Relaxed structures: LuMn2Sn2

Biaxial strain was applied to LuMn2Sn2 in the (100) plane. Positive strain is tensile. The atoms and the rest of the lattice relaxed, so that the only stress is the imposed one.

LuMn2Sn2 (I4/mmm), spin-polarized, not the ground state, relaxed in HISS:
{"group": "I4/mmm", "cell": {"a": 4.327, "c": 12.461}, "sites": [["Lu", "2a", 0, 0, 0], ["Mn", "4d", 0, 0.5, 0.25], ["Sn", "4e", 0, 0, 0.3888]]}

LuMn2Sn2 (I4/mmm), -1.5% biaxial strain in the (100) plane, spin-polarized, not the ground state, relaxed in PBEsol:
{"group": "Immm", "cell": {"a": 4.099, "b": 4.25, "c": 11.473}, "sites": [["Lu", "2c", 0, 0, 0.5], ["Mn", "4j", 0, 0.5, 0.2456], ["Sn", "4i", 0, 0, 0.1186]]}

LuMn2Sn2 (I4/mmm), -1.5% biaxial strain in the (100) plane, spin-polarized, not the ground state, relaxed in HISS:
{"group": "Immm", "cell": {"a": 4.262, "b": 4.395, "c": 12.272}, "sites": [["Lu", "2d", 0, 0.5, 0], ["Mn", "4i", 0, 0, 0.2537], ["Sn", "4j", 0, 0.5, 0.3882]]}

LuMn2Sn2 (I4/mmm), -1.5% biaxial strain in the (100) plane, spin-polarized, not the ground state, relaxed in HSE06:
{"group": "Immm", "cell": {"a": 4.244, "b": 4.378, "c": 12.229}, "sites": [["Lu", "2c", 0, 0, 0.5], ["Mn", "4j", 0, 0.5, 0.2462], ["Sn", "4i", 0, 0, 0.1128]]}

LuMn2Sn2 (I4/mmm), -3% biaxial strain in the (100) plane, spin-polarized, not the ground state, relaxed in PBEsol:
{"group": "Imm2", "cell": {"a": 4.037, "b": 4.339, "c": 11.298}, "sites": [["Lu", "2a", 0, 0, 0.0001], ["Mn", "2b", 0, 0.5, 0.2589], ["Mn", "2b", 0, 0.5, 0.7411], ["Sn", "2a", 0, 0, 0.3804], ["Sn", "2a", 0, 0, 0.6196]]}

LuMn2Sn2 (I4/mmm), -3% biaxial strain in the (100) plane, spin-polarized, not the ground state, relaxed in HISS:
{"group": "Immm", "cell": {"a": 4.198, "b": 4.457, "c": 12.085}, "sites": [["Lu", "2b", 0, 0.5, 0.5], ["Mn", "4i", 0, 0, 0.2429], ["Sn", "4j", 0, 0.5, 0.1124]]}

LuMn2Sn2 (I4/mmm), -3% biaxial strain in the (100) plane, spin-polarized, not the ground state, relaxed in HSE06:
{"group": "Immm", "cell": {"a": 4.179, "b": 4.441, "c": 12.043}, "sites": [["Lu", "2d", 0, 0.5, 0], ["Mn", "4i", 0, 0, 0.2571], ["Sn", "4j", 0, 0.5, 0.3866]]}

LuMn2Sn2 (I4/mmm), -4.5% biaxial strain in the (100) plane, spin-polarized, not the ground state, relaxed in PBEsol:
{"group": "Imm2", "cell": {"a": 3.974, "b": 4.427, "c": 11.124}, "sites": [["Lu", "2a", 0, 0, 0], ["Mn", "2b", 0, 0.5, 0.2636], ["Mn", "2b", 0, 0.5, 0.7364], ["Sn", "2a", 0, 0, 0.3791], ["Sn", "2a", 0, 0, 0.6208]]}

LuMn2Sn2 (I4/mmm), -4.5% biaxial strain in the (100) plane, spin-polarized, not the ground state, relaxed in HISS:
{"group": "Immm", "cell": {"a": 4.133, "b": 4.52, "c": 11.898}, "sites": [["Lu", "2b", 0, 0.5, 0.5], ["Mn", "4i", 0, 0, 0.2396], ["Sn", "4j", 0, 0.5, 0.113]]}

LuMn2Sn2 (I4/mmm), -4.5% biaxial strain in the (100) plane, spin-polarized, not the ground state, relaxed in HSE06:
{"group": "Immm", "cell": {"a": 4.114, "b": 4.51, "c": 11.857}, "sites": [["Lu", "2c", 0, 0, 0.5], ["Mn", "4j", 0, 0.5, 0.2395], ["Sn", "4i", 0, 0, 0.1141]]}

LuMn2Sn2 (I4/mmm), -4.5% biaxial strain in the (100) plane, other dimensions held, spin-polarized, not the ground state, relaxed in PBEsol:
{"group": "Imm2", "cell": {"a": 3.974, "b": 4.162, "c": 11.124}, "sites": [["Lu", "2b", 0, 0.5, 0.0057], ["Mn", "2a", 0, 0, 0.2543], ["Mn", "2a", 0, 0, 0.7425], ["Sn", "2b", 0, 0.5, 0.3801], ["Sn", "2b", 0, 0.5, 0.6174]]}
